Tetragonal YLu3Zn2In2 from first principles

This crystal was built from Y2ZnIn (P4/mmm) by replacing 75% of the Y by Lu in an ordered pattern.

We optimised the atoms and lattice with plane-wave r2SCAN, keeping the symmetry. For comparison we relaxed it with the hybrid HSE06, PBEsol and the machine-learned potential SevenNet-l3i5.

Computing times, on virtual CPUs of a shared AMD EPYC server
Method | k-points | One run
r2SCAN | 8×8×8 | 2.3 min on 1 CPU
PBEsol | 8×8×8 | 73 s on 1 CPU
HSE06 | 7×7×7 | 56 s on 12 CPUs
SevenNet-l3i5 | n/a | under 1 s on 1 CPU
One run is the wall time to compute the 8-atom cell from scratch, at fixed geometry with those k-points, plus any analysis of its bands, orbitals and charges, which differs between methods.

HSE06 tends to make a metal's bands too wide and its moments too large, so a GGA is often nearer to measurement. The density of states is a broadened average over interpolated bands, and can be 20% or more from the value at the Fermi level itself.

The crystal is tetragonal (I4mm). Its primitive cell in extended XYZ format, in Å:
8
Lattice="0 5.0394 0 0 0 -5.0394 -7.2624 -2.5197 2.5197" pbc="T T T"
Zn -7.216 0 -2.52
Zn -7.216 2.52 0
Lu -5.556 2.52 -2.52
Lu -5.627 0 0
Lu -1.686 2.52 -2.52
Y -1.679 0 0
In -3.667 0 -2.52
In -3.667 2.52 0

Formation energy (eV/atom): r2SCAN gives −0.473, HSE06 gives −0.459, PBEsol gives −0.415, SevenNet-l3i5 gives −0.403
Volume per atom (Å³): r2SCAN gives 23.05, HSE06 gives 23.65, PBEsol gives 22.37, SevenNet-l3i5 gives 23.77
Bulk modulus (GPa): HSE06 gives 64, PBEsol gives 71, SevenNet-l3i5 gives 61
Density of states within 0.4 eV of E_F (states/eV per atom): r2SCAN gives 0.55, HSE06 gives 0.48, PBEsol gives 0.62
Shear modulus (GPa): HSE06 gives 38, PBEsol gives 38, SevenNet-l3i5 gives 15
Debye temperature from elasticity (K): HSE06 gives 242, PBEsol gives 240, SevenNet-l3i5 gives 158

It has no band gap in r2SCAN, and the states at the Fermi level are mainly Lu d and Y d. It has none in HSE06 either.

At 0 K, r2SCAN finds no imaginary vibration at the zone centre.